Relaxed structures: CaInAlF6

In CaInAlF6, one Ca atom in 6 was replaced by Na, Cu or La. All runs used one cell of 54 atoms, in which the atoms and the lattice relaxed.

CaInAlF6 (P312), relaxed in r2SCAN:
{"group": "P312", "cell": {"a": 5.573, "c": 5.644}, "sites": [["Al", "1e", "2/3", "1/3", 0], ["Ca", "1a", 0, 0, 0], ["F", "6l", 0.3904, 0.0725, 0.8171], ["In", "1d", "1/3", "2/3", 0.5]]}

CaInAlF6 (P312), relaxed in HSEsol:
{"group": "P312", "cell": {"a": 5.539, "c": 5.673}, "sites": [["Al", "1e", "2/3", "1/3", 0], ["Ca", "1a", 0, 0, 0], ["F", "6l", 0.3901, 0.0726, 0.8192], ["In", "1d", "1/3", "2/3", 0.5]]}

Na substituting for Ca in CaInAlF6 (P312), 1 in 6, spin-polarized, relaxed in r2SCAN:
{"group": "R32", "cell": {"a": 9.636, "c": 32.334}, "sites": [["Al", "9d", 0, 0.6705, 0], ["Al", "9e", 0, 0.6658, 0.5], ["Ca", "3b", 0, 0, 0.5], ["Ca", "6c", 0, 0, 0.1704], ["Ca", "6c", 0, 0, 0.3312], ["F", "18f", 0.0796, 0.8411, 0.1998], ["F", "18f", 0.0804, 0.849, 0.8646], ["F", "18f", 0.0813, 0.847, 0.3642], ["F", "18f", 0.0836, 0.8446, 0.6995], ["F", "18f", 0.0855, 0.8473, 0.5314], ["F", "18f", 0.0868, 0.8476, 0.0318], ["In", "18f", 0.0087, 0.3206, 0.0801], ["Na", "3a", 0, 0, 0]]}

Na substituting for Ca in CaInAlF6 (P312), 1 in 6, spin-polarized, relaxed in PBEsol:
{"group": "R32", "cell": {"a": 9.631, "c": 32.256}, "sites": [["Al", "9d", 0, 0.669, 0], ["Al", "9e", 0, 0.6661, 0.5], ["Ca", "3b", 0, 0, 0.5], ["Ca", "6c", 0, 0, 0.1696], ["Ca", "6c", 0, 0, 0.3316], ["F", "18f", 0.0809, 0.8492, 0.8649], ["F", "18f", 0.0809, 0.8435, 0.1996], ["F", "18f", 0.0818, 0.8454, 0.6998], ["F", "18f", 0.0838, 0.8498, 0.3644], ["F", "18f", 0.0846, 0.848, 0.5317], ["F", "18f", 0.0878, 0.8466, 0.0319], ["In", "18f", 0.0075, 0.3225, 0.0801], ["Na", "3a", 0, 0, 0]]}

Cu substituting for Ca in CaInAlF6 (P312), 1 in 6, spin-polarized, relaxed in r2SCAN:
{"group": "C2", "cell": {"a": 16.706, "b": 9.429, "c": 12.657, "beta": 115.69}, "sites": [["Al", "2a", 0, 0.318, 0], ["Al", "2b", 0, 0.8396, 0.5], ["Al", "4c", 0.1622, 0.8409, 0.0076], ["Al", "4c", 0.1651, 0.3347, 0.498], ["Ca", "2b", 0, 0.5021, 0.5], ["Ca", "4c", 0.167, 0.4962, 0.0018], ["Ca", "4c", 0.1684, 0.9986, 0.5016], ["Cu", "2a", 0, 0.0056, 0], ["F", "4c", 0.0132, 0.1677, 0.9144], ["F", "4c", 0.0143, 0.6996, 0.4112], ["F", "4c", 0.0198, 0.4459, 0.9082], ["F", "4c", 0.0199, 0.9725, 0.4095], ["F", "4c", 0.0401, 0.8637, 0.9233], ["F", "4c", 0.0463, 0.3421, 0.4076], ["F", "4c", 0.1178, 0.8473, 0.5935], ["F", "4c", 0.1187, 0.3267, 0.0905], ["F", "4c", 0.1479, 0.4678, 0.5896], ["F", "4c", 0.1504, 0.9693, 0.1052], ["F", "4c", 0.1512, 0.6939, 0.0947], ["F", "4c", 0.1535, 0.1955, 0.5894], ["F", "4c", 0.1615, 0.7021, 0.908], ["F", "4c", 0.1765, 0.1949, 0.4067], ["F", "4c", 0.1824, 0.9745, 0.9179], ["F", "4c", 0.1839, 0.4688, 0.4082], ["F", "4c", 0.2153, 0.8381, 0.4106], ["F", "4c", 0.2176, 0.3384, 0.9102], ["In", "4c", 0.0811, 0.6748, 0.2486], ["In", "4c", 0.0815, 0.1612, 0.7483], ["In", "4c", 0.247, 0.1563, 0.2455]]}

Cu substituting for Ca in CaInAlF6 (P312), 1 in 6, spin-polarized, relaxed in PBEsol:
{"group": "C2", "cell": {"a": 16.67, "b": 9.452, "c": 12.556, "beta": 115.89}, "sites": [["Al", "2a", 0, 0.3189, 0], ["Al", "2b", 0, 0.8387, 0.5], ["Al", "4c", 0.1627, 0.8402, 0.007], ["Al", "4c", 0.1654, 0.3348, 0.4985], ["Ca", "2b", 0, 0.5019, 0.5], ["Ca", "4c", 0.1668, 0.4967, 0.002], ["Ca", "4c", 0.1683, 0.9994, 0.5018], ["Cu", "2a", 0, 0.0061, 0], ["F", "4c", 0.0132, 0.698, 0.4095], ["F", "4c", 0.0136, 0.1681, 0.9135], ["F", "4c", 0.0197, 0.9715, 0.408], ["F", "4c", 0.0198, 0.4471, 0.9068], ["F", "4c", 0.0395, 0.8628, 0.9217], ["F", "4c", 0.0454, 0.3421, 0.4069], ["F", "4c", 0.119, 0.8468, 0.5941], ["F", "4c", 0.1195, 0.3287, 0.092], ["F", "4c", 0.1478, 0.4678, 0.5912], ["F", "4c", 0.1523, 0.9693, 0.1056], ["F", "4c", 0.1524, 0.6931, 0.096], ["F", "4c", 0.1545, 0.195, 0.5914], ["F", "4c", 0.1611, 0.7002, 0.9062], ["F", "4c", 0.1764, 0.1943, 0.4062], ["F", "4c", 0.1829, 0.9726, 0.9148], ["F", "4c", 0.1839, 0.4689, 0.4072], ["F", "4c", 0.214, 0.8396, 0.4091], ["F", "4c", 0.2157, 0.3372, 0.9104], ["In", "4c", 0.0807, 0.6766, 0.2478], ["In", "4c", 0.0816, 0.1624, 0.7498], ["In", "4c", 0.2479, 0.1579, 0.2462]]}

Cu substituting for Ca in CaInAlF6 (P312), 1 in 6, spin-polarized, relaxed in HSEsol:
{"group": "C2", "cell": {"a": 16.572, "b": 9.395, "c": 12.704, "beta": 115.52}, "sites": [["Al", "2a", 0, 0.3175, 0], ["Al", "2b", 0, 0.8383, 0.5], ["Al", "4c", 0.1623, 0.8413, 0.0071], ["Al", "4c", 0.1654, 0.3346, 0.4983], ["Ca", "2b", 0, 0.5017, 0.5], ["Ca", "4c", 0.1666, 0.4972, 0.0016], ["Ca", "4c", 0.1681, 0.9992, 0.5017], ["Cu", "2a", 0, 0.0055, 0], ["F", "4c", 0.0128, 0.1673, 0.9151], ["F", "4c", 0.014, 0.6985, 0.4118], ["F", "4c", 0.0198, 0.4454, 0.9091], ["F", "4c", 0.0199, 0.9709, 0.4104], ["F", "4c", 0.0403, 0.8642, 0.9238], ["F", "4c", 0.0465, 0.3418, 0.409], ["F", "4c", 0.118, 0.846, 0.5919], ["F", "4c", 0.1188, 0.3268, 0.089], ["F", "4c", 0.1477, 0.4674, 0.5887], ["F", "4c", 0.1496, 0.9703, 0.1027], ["F", "4c", 0.1512, 0.6948, 0.0934], ["F", "4c", 0.154, 0.1956, 0.589], ["F", "4c", 0.1626, 0.7023, 0.9093], ["F", "4c", 0.1771, 0.1949, 0.4085], ["F", "4c", 0.1831, 0.9736, 0.9179], ["F", "4c", 0.1844, 0.4682, 0.4092], ["F", "4c", 0.215, 0.8391, 0.4113], ["F", "4c", 0.2174, 0.3402, 0.9107], ["In", "4c", 0.0818, 0.1612, 0.7488], ["In", "4c", 0.0823, 0.6748, 0.2501], ["In", "4c", 0.2468, 0.1565, 0.2457]]}

Cu substituting for Ca in CaInAlF6 (P312), 1 in 6, spin-polarized, relaxed in HSE06:
{"group": "C2", "cell": {"a": 16.729, "b": 9.495, "c": 12.992, "beta": 115.22}, "sites": [["Al", "2a", 0, 0.8369, 0], ["Al", "2b", 0, 0.3172, 0.5], ["Al", "4c", 0.1631, 0.8404, 0.5075], ["Al", "4c", 0.1656, 0.3341, 0.9987], ["Ca", "2a", 0, 0.5006, 0], ["Ca", "4c", 0.1663, 0.4968, 0.5017], ["Ca", "4c", 0.1681, 0.9988, 0.0023], ["Cu", "2b", 0, 0.005, 0.5], ["F", "4c", 0.0129, 0.1674, 0.4166], ["F", "4c", 0.0139, 0.6975, 0.9131], ["F", "4c", 0.0202, 0.4443, 0.4107], ["F", "4c", 0.0204, 0.9687, 0.912], ["F", "4c", 0.0417, 0.864, 0.4262], ["F", "4c", 0.0475, 0.3412, 0.9109], ["F", "4c", 0.1173, 0.8449, 0.0902], ["F", "4c", 0.118, 0.3268, 0.5876], ["F", "4c", 0.1473, 0.4663, 0.0872], ["F", "4c", 0.1507, 0.969, 0.6015], ["F", "4c", 0.1519, 0.6947, 0.5926], ["F", "4c", 0.1545, 0.1957, 0.0883], ["F", "4c", 0.1631, 0.7018, 0.4113], ["F", "4c", 0.1774, 0.1945, 0.9108], ["F", "4c", 0.1839, 0.9715, 0.4191], ["F", "4c", 0.1848, 0.4666, 0.9106], ["F", "4c", 0.2154, 0.8397, 0.9128], ["F", "4c", 0.2172, 0.3392, 0.4123], ["In", "4c", 0.0819, 0.1596, 0.2491], ["In", "4c", 0.0832, 0.6747, 0.7513], ["In", "4c", 0.2464, 0.1554, 0.7458]]}

La substituting for Ca in CaInAlF6 (P312), 1 in 6, spin-polarized, relaxed in r2SCAN:
{"group": "R32", "cell": {"a": 9.726, "c": 34.109}, "sites": [["Al", "9d", 0, 0.6471, 0], ["Al", "9e", 0, 0.6672, 0.5], ["Ca", "3b", 0, 0, 0.5], ["Ca", "6c", 0, 0, 0.1653], ["Ca", "6c", 0, 0, 0.328], ["F", "18f", 0.0581, 0.8288, 0.7016], ["F", "18f", 0.0708, 0.5676, 0.6929], ["F", "18f", 0.0796, 0.8448, 0.5305], ["F", "18f", 0.0822, 0.8436, 0.8637], ["F", "18f", 0.0834, 0.8475, 0.1959], ["F", "18f", 0.0931, 0.8659, 0.3615], ["In", "18f", 0.0005, 0.3281, 0.0852], ["La", "3a", 0, 0, 0]]}

La substituting for Ca in CaInAlF6 (P312), 1 in 6, spin-polarized, relaxed in PBEsol:
{"group": "R32", "cell": {"a": 9.713, "c": 34.154}, "sites": [["Al", "9d", 0, 0.649, 0], ["Al", "9e", 0, 0.6676, 0.5], ["Ca", "3b", 0, 0, 0.5], ["Ca", "6c", 0, 0, 0.1653], ["Ca", "6c", 0, 0, 0.3304], ["F", "18f", 0.0639, 0.8352, 0.7], ["F", "18f", 0.0773, 0.573, 0.6942], ["F", "18f", 0.0802, 0.8459, 0.5305], ["F", "18f", 0.0823, 0.8446, 0.8638], ["F", "18f", 0.0829, 0.8483, 0.196], ["F", "18f", 0.0924, 0.8625, 0.3625], ["In", "18f", 0.003, 0.3275, 0.9144], ["La", "3a", 0, 0, 0]]}

La substituting for Ca in CaInAlF6 (P312), 1 in 6, spin-polarized, relaxed in HSEsol:
{"group": "R32", "cell": {"a": 9.665, "c": 34.427}, "sites": [["Al", "9d", 0, 0.6483, 0], ["Al", "9e", 0, 0.6674, 0.5], ["Ca", "3b", 0, 0, 0.5], ["Ca", "6c", 0, 0, 0.1662], ["Ca", "6c", 0, 0, 0.33], ["F", "18f", 0.0621, 0.8331, 0.6998], ["F", "18f", 0.0747, 0.5717, 0.6933], ["F", "18f", 0.0809, 0.8453, 0.5298], ["F", "18f", 0.0817, 0.8444, 0.863], ["F", "18f", 0.0821, 0.8462, 0.1959], ["F", "18f", 0.0927, 0.8628, 0.3618], ["In", "18f", 0.0018, 0.3244, 0.9145], ["La", "3a", 0, 0, 0]]}

La substituting for Ca in CaInAlF6 (P312), 1 in 6, spin-polarized, relaxed in HSE06:
{"group": "R32", "cell": {"a": 9.756, "c": 35.504}, "sites": [["Al", "9d", 0, 0.649, 0], ["Al", "9e", 0, 0.6671, 0.5], ["Ca", "3b", 0, 0, 0.5], ["Ca", "6c", 0, 0, 0.1667], ["Ca", "6c", 0, 0, 0.3306], ["F", "18f", 0.0635, 0.8338, 0.6986], ["F", "18f", 0.0765, 0.5739, 0.6931], ["F", "18f", 0.0808, 0.8447, 0.1954], ["F", "18f", 0.0809, 0.8448, 0.529], ["F", "18f", 0.081, 0.8444, 0.8623], ["F", "18f", 0.0915, 0.8608, 0.3613], ["In", "18f", 0.0011, 0.3214, 0.9144], ["La", "3a", 0, 0, 0]]}
